Crystal record: PtGeSi (P4/nmm)

PtGeSi was derived from PtGaSi (P4/nmm) by replacing Ga by Ge.

How was it computed?
r2SCAN: meta-GGA DFT (our DFT code), gave the structure
PBEsol: plane-wave DFT (our DFT code), relaxed for itself

Computing times, on virtual CPUs of a shared AMD EPYC server
Method | k-points | One run
r2SCAN (our DFT code) | 10×10×7 | 66 s on 1 CPU
PBEsol (our DFT code) | 10×10×7 | 41 s on 1 CPU
MS2 (GPAW) | 10×10×7 | not given
TASK (VASP) | 10×10×7 | not given
HSE06 (our DFT code) | 8×8×6 | 79 s on 4 CPUs
HSE03+SOC (our DFT code) | 8×8×6 | 2.3 min on 16 CPUs
One run is the wall time to compute the 6-atom cell from scratch, at fixed geometry with those k-points, plus any analysis of its bands, orbitals and charges, which differs between methods.

The plasma energy is the unscreened one, from the bands' slopes on the Fermi surface, which was sampled on a fine grid of its own, and not on the k-mesh. It is not the plasmon's energy, which is shifted by transitions between bands. Among metals that have been measured, Drude fits to optical data mostly come within 10% of such values for simple and noble metals. They are up to about 40% lower for transition metals and their compounds, and lower still for strongly correlated ones. The mean over directions is a root mean square. Spin-orbit coupling can matter with Pt: in tests on metals with 5d elements, it lowered the plasma energy by 5% typically and 17% at most. The resistivity is only the part that phonons cause in a perfect, ordered crystal, by the Boltzmann equation with harmonic phonons and no thermal expansion. In tests, half of 74 compounds measured 1.1 to 2 times r2SCAN's value, or 1.2 to 2.1 times PBEsol's, in part from their defects. A quarter measured more, carbides often several times as much, and a few about a third less than was computed. Spin-orbit coupling is left out, and can matter with Pt: in tests with Ta, W, Re, Ir and Pt, leaving it out put the resistivity 4 to 36% low. The mean over directions is the inverse of the mean conductivity, and is near a polycrystal's value.

Where are the atoms?
The crystal is tetragonal (P4/nmm). Its primitive cell in extended XYZ format, in Å:
6
Lattice="4.1282 0 0 0 4.1282 0 0 0 6.0081" pbc="T T T"
Si 0 0 3.004
Si 2.064 2.064 3.004
Ge 0 0 0
Ge 2.064 2.064 0
Pt 2.064 0 1.657
Pt 0 2.064 4.351

What is known of its stability?
At 0 K, r2SCAN finds no imaginary vibration in a supercell of 108 atoms.

What does the calculation predict?
Formation energy (eV/atom): r2SCAN gives −0.361, PBEsol gives −0.439
Volume per atom (Å³): r2SCAN gives 17.07, PBEsol gives 16.96
Resistivity from phonons at 300 K (mean over directions), in μΩ cm: r2SCAN gives 20.7, PBEsol gives 20.5
Drude plasma energy (mean over directions), in eV: r2SCAN gives 5.79, PBEsol gives 5.78

It has no band gap in r2SCAN. It has none in HSE06 or HSE03+SOC either.